Relaxed structures: Sr

The amount of Cs in Sr was varied, by putting it in place of one Sr atom in cells of 32, 16 and 8 atoms. In each cell the atoms and the lattice relaxed.

Sr (Im-3m), relaxed in PBE (ABINIT):
{"group": "Im-3m", "cell": {"a": 4.77}, "sites": [["Sr", "2a", 0, 0, 0]]}

Cs substituting for Sr in Sr (Im-3m), 3.12% Cs, relaxed in PBEsol (Quantum ESPRESSO):
{"group": "Fm-3m", "cell": {"a": 18.774}, "sites": [["Cs", "4a", 0, 0, 0], ["Sr", "4b", 0, 0, 0.5], ["Sr", "8c", 0.25, 0.25, 0.25], ["Sr", "24d", 0, 0.25, 0.25], ["Sr", "24e", 0, 0, 0.253], ["Sr", "32f", 0.1258, 0.1258, 0.3742], ["Sr", "32f", 0.127, 0.127, 0.127]]}

Cs substituting for Sr in Sr (Im-3m), 3.12% Cs, relaxed in PBE (SIESTA):
{"group": "Fm-3m", "cell": {"a": 18.812}, "sites": [["Cs", "4a", 0, 0, 0], ["Sr", "4b", 0, 0, 0.5], ["Sr", "8c", 0.25, 0.25, 0.25], ["Sr", "24d", 0, 0.25, 0.25], ["Sr", "24e", 0, 0, 0.2527], ["Sr", "32f", 0.1254, 0.1254, 0.3746], ["Sr", "32f", 0.1265, 0.1265, 0.1265]]}

Cs substituting for Sr in Sr (Im-3m), 6.25% Cs, relaxed in PBEsol (Quantum ESPRESSO):
{"group": "Pm-3m", "cell": {"a": 9.449}, "sites": [["Cs", "1a", 0, 0, 0], ["Sr", "1b", 0.5, 0.5, 0.5], ["Sr", "3c", 0, 0.5, 0.5], ["Sr", "3d", 0, 0, 0.5], ["Sr", "8g", 0.2557, 0.2557, 0.2557]]}

Cs substituting for Sr in Sr (Im-3m), 6.25% Cs, relaxed in PBE (SIESTA):
{"group": "Pm-3m", "cell": {"a": 9.454}, "sites": [["Cs", "1a", 0, 0, 0], ["Sr", "1b", 0.5, 0.5, 0.5], ["Sr", "3c", 0, 0.5, 0.5], ["Sr", "3d", 0, 0, 0.5], ["Sr", "8g", 0.254, 0.254, 0.254]]}

Cs substituting for Sr in Sr (Im-3m), 12.5% Cs, relaxed in PBEsol (Quantum ESPRESSO):
{"group": "Im-3m", "cell": {"a": 9.556}, "sites": [["Cs", "2a", 0, 0, 0], ["Sr", "6b", 0, 0, 0.5], ["Sr", "8c", 0.25, 0.25, 0.25]]}

Cs substituting for Sr in Sr (Im-3m), 12.5% Cs, relaxed in PBE (ABINIT):
{"group": "Im-3m", "cell": {"a": 9.772}, "sites": [["Cs", "2a", 0, 0, 0], ["Sr", "6b", 0, 0, 0.5], ["Sr", "8c", 0.25, 0.25, 0.25]]}

Cs substituting for Sr in Sr (Im-3m), 12.5% Cs, relaxed in r2SCAN (VASP):
{"group": "Im-3m", "cell": {"a": 9.874}, "sites": [["Cs", "2a", 0, 0, 0], ["Sr", "6b", 0, 0, 0.5], ["Sr", "8c", 0.25, 0.25, 0.25]]}
